Relaxed structures: Ge4Se3Te

A uniaxial stress strained Ge4Se3Te along [010]. Positive strain is tensile. Indices refer to the conventional cell of the ordered crystal (Pm). The atoms and the rest of the lattice relaxed, so that the only stress is the imposed one.

Ge4Se3Te (Pm), relaxed in rev-vdW-DF2 (VASP):
{"group": "Pm", "cell": {"a": 4.437, "b": 3.976, "c": 11.212, "beta": 90.29}, "sites": [["Ge", "1a", 0.1086, 0, 0.1232], ["Ge", "1a", 0.4249, 0, 0.6335], ["Ge", "1b", 0.6154, 0.5, 0.3684], ["Ge", "1b", 0.8733, 0.5, 0.8846], ["Se", "1a", 0.0016, 0, 0.3486], ["Se", "1a", 0.4897, 0, 0.8607], ["Se", "1b", 0.4951, 0.5, 0.1422], ["Te", "1b", 0.9915, 0.5, 0.6388]]}

Ge4Se3Te (Pm), relaxed in optPBE-vdW (VASP):
{"group": "Pm", "cell": {"a": 4.624, "b": 3.993, "c": 11.557, "beta": 90.36}, "sites": [["Ge", "1a", 0.1178, 0, 0.1268], ["Ge", "1a", 0.4139, 0, 0.6382], ["Ge", "1b", 0.6237, 0.5, 0.364], ["Ge", "1b", 0.8665, 0.5, 0.8797], ["Se", "1a", 0.4953, 0, 0.8593], ["Se", "1a", 0.9966, 0, 0.3455], ["Se", "1b", 0.4911, 0.5, 0.145], ["Te", "1b", 0.9951, 0.5, 0.6415]]}

Ge4Se3Te (Pm), -1.6% uniaxial strain along [010], relaxed in r2SCAN+rVV10 (VASP):
{"group": "Pm", "cell": {"a": 4.657, "b": 3.827, "c": 11.141, "beta": 90.25}, "sites": [["Ge", "1a", 0.1134, 0, 0.121], ["Ge", "1a", 0.4199, 0, 0.6332], ["Ge", "1b", 0.618, 0.5, 0.3692], ["Ge", "1b", 0.8719, 0.5, 0.8853], ["Se", "1a", 0.5094, 0, 0.8585], ["Se", "1a", 0.9807, 0, 0.3432], ["Se", "1b", 0.4767, 0.5, 0.1468], ["Te", "1b", 0.01, 0.5, 0.6429]]}

Ge4Se3Te (Pm), -1.6% uniaxial strain along [010], relaxed in rev-vdW-DF2 (VASP):
{"group": "Pm", "cell": {"a": 4.513, "b": 3.912, "c": 11.17, "beta": 90.36}, "sites": [["Ge", "1a", 0.1107, 0, 0.1208], ["Ge", "1a", 0.4219, 0, 0.6313], ["Ge", "1b", 0.6192, 0.5, 0.3704], ["Ge", "1b", 0.8708, 0.5, 0.8869], ["Se", "1a", 0.4919, 0, 0.8597], ["Se", "1a", 0.9996, 0, 0.3471], ["Se", "1b", 0.4921, 0.5, 0.1433], ["Te", "1b", 0.9938, 0.5, 0.6403]]}

Ge4Se3Te (Pm), -1.6% uniaxial strain along [010], relaxed in optPBE-vdW (VASP):
{"group": "Pm", "cell": {"a": 4.71, "b": 3.929, "c": 11.52, "beta": 90.5}, "sites": [["Ge", "1a", 0.1218, 0, 0.1251], ["Ge", "1a", 0.4082, 0, 0.6364], ["Ge", "1b", 0.6295, 0.5, 0.3655], ["Ge", "1b", 0.8625, 0.5, 0.8816], ["Se", "1a", 0.4961, 0, 0.8584], ["Se", "1a", 0.9968, 0, 0.3445], ["Se", "1b", 0.49, 0.5, 0.1457], ["Te", "1b", 0.9952, 0.5, 0.6428]]}

Ge4Se3Te (Pm), -0.8% uniaxial strain along [010], relaxed in r2SCAN+rVV10 (VASP):
{"group": "Pm", "cell": {"a": 4.625, "b": 3.858, "c": 11.149, "beta": 90.25}, "sites": [["Ge", "1a", 0.1123, 0, 0.1215], ["Ge", "1a", 0.4211, 0, 0.6336], ["Ge", "1b", 0.6165, 0.5, 0.3687], ["Ge", "1b", 0.8732, 0.5, 0.8849], ["Se", "1a", 0.5095, 0, 0.8587], ["Se", "1a", 0.9808, 0, 0.3436], ["Se", "1b", 0.4769, 0.5, 0.1465], ["Te", "1b", 0.0097, 0.5, 0.6426]]}

Ge4Se3Te (Pm), -0.8% uniaxial strain along [010], relaxed in rev-vdW-DF2 (VASP):
{"group": "Pm", "cell": {"a": 4.474, "b": 3.944, "c": 11.194, "beta": 90.31}, "sites": [["Ge", "1a", 0.1098, 0, 0.1221], ["Ge", "1a", 0.4236, 0, 0.6325], ["Ge", "1b", 0.6169, 0.5, 0.3693], ["Ge", "1b", 0.8721, 0.5, 0.8857], ["Se", "1a", 0.0005, 0, 0.3479], ["Se", "1a", 0.4907, 0, 0.8602], ["Se", "1b", 0.4938, 0.5, 0.1428], ["Te", "1b", 0.9927, 0.5, 0.6395]]}

Ge4Se3Te (Pm), -0.8% uniaxial strain along [010], relaxed in optPBE-vdW (VASP):
{"group": "Pm", "cell": {"a": 4.667, "b": 3.961, "c": 11.536, "beta": 90.36}, "sites": [["Ge", "1a", 0.1191, 0, 0.1259], ["Ge", "1a", 0.4126, 0, 0.6373], ["Ge", "1b", 0.6253, 0.5, 0.3649], ["Ge", "1b", 0.8651, 0.5, 0.8806], ["Se", "1a", 0.4963, 0, 0.8588], ["Se", "1a", 0.9954, 0, 0.3449], ["Se", "1b", 0.4898, 0.5, 0.1455], ["Te", "1b", 0.9965, 0.5, 0.6421]]}

Ge4Se3Te (Pm), +0.8% uniaxial strain along [010], relaxed in r2SCAN+rVV10 (VASP):
{"group": "Pm", "cell": {"a": 4.548, "b": 3.92, "c": 11.153, "beta": 90.29}, "sites": [["Ge", "1a", 0.1095, 0, 0.1223], ["Ge", "1a", 0.4237, 0, 0.6344], ["Ge", "1b", 0.6149, 0.5, 0.3679], ["Ge", "1b", 0.8752, 0.5, 0.8843], ["Se", "1a", 0.5081, 0, 0.8592], ["Se", "1a", 0.9829, 0, 0.3444], ["Se", "1b", 0.4781, 0.5, 0.1456], ["Te", "1b", 0.0078, 0.5, 0.6419]]}

Ge4Se3Te (Pm), +0.8% uniaxial strain along [010], relaxed in rev-vdW-DF2 (VASP):
{"group": "Pm", "cell": {"a": 4.401, "b": 4.008, "c": 11.229, "beta": 90.28}, "sites": [["Ge", "1a", 0.1076, 0, 0.1242], ["Ge", "1a", 0.4257, 0, 0.6344], ["Ge", "1b", 0.6142, 0.5, 0.3675], ["Ge", "1b", 0.8744, 0.5, 0.8836], ["Se", "1a", 0.0029, 0, 0.3493], ["Se", "1a", 0.4886, 0, 0.8612], ["Se", "1b", 0.4965, 0.5, 0.1416], ["Te", "1b", 0.99, 0.5, 0.6382]]}

Ge4Se3Te (Pm), +0.8% uniaxial strain along [010], relaxed in optPBE-vdW (VASP):
{"group": "Pm", "cell": {"a": 4.582, "b": 4.024, "c": 11.581, "beta": 90.41}, "sites": [["Ge", "1a", 0.1176, 0, 0.1278], ["Ge", "1a", 0.4132, 0, 0.6393], ["Ge", "1b", 0.6242, 0.5, 0.363], ["Ge", "1b", 0.8667, 0.5, 0.8788], ["Se", "1a", 0.493, 0, 0.8598], ["Se", "1a", 0.9998, 0, 0.3461], ["Se", "1b", 0.4936, 0.5, 0.1444], ["Te", "1b", 0.9918, 0.5, 0.6409]]}

Ge4Se3Te (Pm), +1.6% uniaxial strain along [010], relaxed in r2SCAN+rVV10 (VASP):
{"group": "Pm", "cell": {"a": 4.51, "b": 3.951, "c": 11.16, "beta": 90.29}, "sites": [["Ge", "1a", 0.1081, 0, 0.1229], ["Ge", "1a", 0.4252, 0, 0.635], ["Ge", "1b", 0.6138, 0.5, 0.3673], ["Ge", "1b", 0.876, 0.5, 0.8839], ["Se", "1a", 0.5072, 0, 0.8594], ["Se", "1a", 0.9839, 0, 0.3448], ["Se", "1b", 0.4788, 0.5, 0.1452], ["Te", "1b", 0.0069, 0.5, 0.6415]]}

Ge4Se3Te (Pm), +1.6% uniaxial strain along [010], relaxed in rev-vdW-DF2 (VASP):
{"group": "Pm", "cell": {"a": 4.366, "b": 4.04, "c": 11.246, "beta": 90.28}, "sites": [["Ge", "1a", 0.106, 0, 0.1252], ["Ge", "1a", 0.4268, 0, 0.6357], ["Ge", "1b", 0.6128, 0.5, 0.3665], ["Ge", "1b", 0.8761, 0.5, 0.8826], ["Se", "1a", 0.0039, 0, 0.3498], ["Se", "1a", 0.4881, 0, 0.8618], ["Se", "1b", 0.4973, 0.5, 0.141], ["Te", "1b", 0.989, 0.5, 0.6375]]}

Ge4Se3Te (Pm), +1.6% uniaxial strain along [010], relaxed in optPBE-vdW (VASP):
{"group": "Pm", "cell": {"a": 4.541, "b": 4.056, "c": 11.597, "beta": 90.27}, "sites": [["Ge", "1a", 0.1138, 0, 0.1287], ["Ge", "1a", 0.4185, 0, 0.6403], ["Ge", "1b", 0.6189, 0.5, 0.3624], ["Ge", "1b", 0.8707, 0.5, 0.8776], ["Se", "1a", 0.4944, 0, 0.8603], ["Se", "1a", 0.9973, 0, 0.3467], ["Se", "1b", 0.4923, 0.5, 0.1441], ["Te", "1b", 0.9941, 0.5, 0.64]]}

Ge4Se3Te (Pm), +1.6% uniaxial strain along [010], other dimensions held, relaxed in r2SCAN+rVV10 (VASP):
{"group": "Pm", "cell": {"a": 4.584, "b": 3.951, "c": 11.146, "beta": 90.24}, "sites": [["Ge", "1a", 0.1103, 0, 0.1225], ["Ge", "1a", 0.4237, 0, 0.6344], ["Ge", "1b", 0.6141, 0.5, 0.3674], ["Ge", "1b", 0.8748, 0.5, 0.8845], ["Se", "1a", 0.512, 0, 0.8589], ["Se", "1a", 0.9784, 0, 0.344], ["Se", "1b", 0.4747, 0.5, 0.1457], ["Te", "1b", 0.012, 0.5, 0.6426]]}

Ge4Se3Te (Pm), +1.6% uniaxial strain along [010], other dimensions held, relaxed in rev-vdW-DF2 (VASP):
{"group": "Pm", "cell": {"a": 4.439, "b": 4.04, "c": 11.211, "beta": 90.28}, "sites": [["Ge", "1a", 0.1088, 0, 0.1241], ["Ge", "1a", 0.4248, 0, 0.6341], ["Ge", "1b", 0.6151, 0.5, 0.3673], ["Ge", "1b", 0.8732, 0.5, 0.884], ["Se", "1a", 0.4926, 0, 0.8609], ["Se", "1a", 0.9989, 0, 0.349], ["Se", "1b", 0.4927, 0.5, 0.1418], ["Te", "1b", 0.9939, 0.5, 0.6389]]}

Ge4Se3Te (Pm), +1.6% uniaxial strain along [010], other dimensions held, relaxed in optPBE-vdW (VASP):
{"group": "Pm", "cell": {"a": 4.623, "b": 4.056, "c": 11.553, "beta": 90.38}, "sites": [["Ge", "1a", 0.1169, 0, 0.1277], ["Ge", "1a", 0.4145, 0, 0.6386], ["Ge", "1b", 0.6226, 0.5, 0.363], ["Ge", "1b", 0.8676, 0.5, 0.8793], ["Se", "1a", 0.4989, 0, 0.8593], ["Se", "1a", 0.9935, 0, 0.3457], ["Se", "1b", 0.488, 0.5, 0.1447], ["Te", "1b", 0.9979, 0.5, 0.6417]]}
